Relaxed structures: Mg2SnSiN4

In Mg2SnSiN4, one Si atom in 4 was replaced by Al, Ga or Ge. All runs used one cell of 32 atoms, in which the atoms and the lattice relaxed.

Al substituting for Si in Mg2SnSiN4 (C2), 1 in 4, spin-polarized, relaxed in PBEsol (VASP):
32
Lattice="5.0505 -2.3598 0.1821 0.3736 2.3591 8.3126 -5.0478 -7.0737 -0.1831" pbc="T T T"
Mg -1.632 -5.292 0.404
Mg 3.451 -2.976 0.644
N -3.101 -6.578 1.096
N 1.953 -4.268 1.378
Sn 0.386 -7.653 1.636
Sn 0.359 -2.964 1.675
N -1.407 -4.003 2.051
N 3.757 -1.676 2.211
Si 2.305 -5.328 2.755
Al 2.326 -0.591 2.783
N 0.911 -6.328 3.136
N 0.84 -1.676 3.175
Mg -0.865 -5.305 3.601
Mg -0.869 -0.601 3.593
N -2.318 -6.686 4.172
N 2.698 -4.417 4.243
Mg -3.824 -5.293 4.538
Mg 1.225 -2.964 4.738
N -0.551 -3.973 5.178
N 4.498 -1.604 5.351
Si -1.945 -2.962 5.547
Si 3.118 -0.572 5.757
N -3.299 -3.973 6.064
N 1.769 -1.62 6.252
Sn 0.015 -0.587 6.628
Sn 0.005 -5.3 6.659
N -1.582 -1.885 6.909
N 3.496 0.443 7.166
Mg -3.043 -5.318 7.67
Mg 2.013 -2.94 7.867
N 0.374 -4.117 8.297
N 0.383 0.534 8.307

Ga substituting for Si in Mg2SnSiN4 (C2), 1 in 4, spin-polarized, relaxed in PBEsol (VASP):
32
Lattice="5.0557 -2.3638 0.183 0.3735 2.3606 8.3326 -5.0512 -7.0817 -0.1823" pbc="T T T"
Mg -1.625 -5.288 0.395
Mg 3.461 -2.99 0.641
N -3.104 -6.567 1.055
N 1.958 -4.273 1.384
Sn 0.394 -7.649 1.631
Sn 0.356 -2.975 1.672
N -1.412 -4.011 2.058
N 3.8 -1.707 2.207
Si 2.308 -5.334 2.762
Ga 2.326 -0.589 2.784
N 0.91 -6.336 3.142
N 0.809 -1.709 3.203
Mg -0.861 -5.303 3.611
Mg -0.878 -0.599 3.61
N -2.313 -6.67 4.224
N 2.699 -4.428 4.255
Mg -3.84 -5.287 4.552
Mg 1.226 -2.977 4.762
N -0.555 -3.981 5.199
N 4.502 -1.611 5.368
Si -1.949 -2.965 5.562
Si 3.127 -0.583 5.791
N -3.308 -3.972 6.077
N 1.774 -1.627 6.269
Sn 0.019 -0.593 6.641
Sn 0.002 -5.305 6.683
N -1.583 -1.885 6.92
N 3.501 0.441 7.19
Mg -3.052 -5.331 7.673
Mg 2.02 -2.944 7.886
N 0.377 -4.114 8.314
N 0.386 0.524 8.324

Ge substituting for Si in Mg2SnSiN4 (C2), 1 in 4, relaxed in PBEsol (VASP):
32
Lattice="5.0478 -2.3622 0.1876 0.3836 2.3624 8.2935 -5.0486 -7.0882 -0.1873" pbc="T T T"
Mg -1.627 -5.304 0.412
Mg 3.436 -2.98 0.623
N -3.108 -6.589 1.102
N 1.954 -4.269 1.38
Sn 0.378 -7.649 1.639
Sn 0.354 -2.975 1.655
N -1.4 -4.002 2.048
N 3.738 -1.679 2.216
Si 2.308 -5.332 2.753
Ge 2.313 -0.603 2.757
N 0.913 -6.339 3.14
N 0.852 -1.68 3.175
Mg -0.849 -5.297 3.589
Mg -0.867 -0.605 3.589
N -2.315 -6.713 4.131
N 2.706 -4.424 4.241
Mg -3.826 -5.293 4.535
Mg 1.234 -2.975 4.74
N -0.543 -3.981 5.165
N 4.508 -1.615 5.338
Si -1.934 -2.968 5.54
Si 3.13 -0.597 5.755
N -3.287 -3.981 6.056
N 1.779 -1.627 6.243
Sn 0.012 -5.306 6.644
Sn 0.023 -0.592 6.619
N -1.57 -1.892 6.899
N 3.493 0.455 7.129
Mg -3.046 -5.332 7.644
Mg 2.021 -2.951 7.854
N 0.384 -4.129 8.283
N 0.39 0.544 8.288
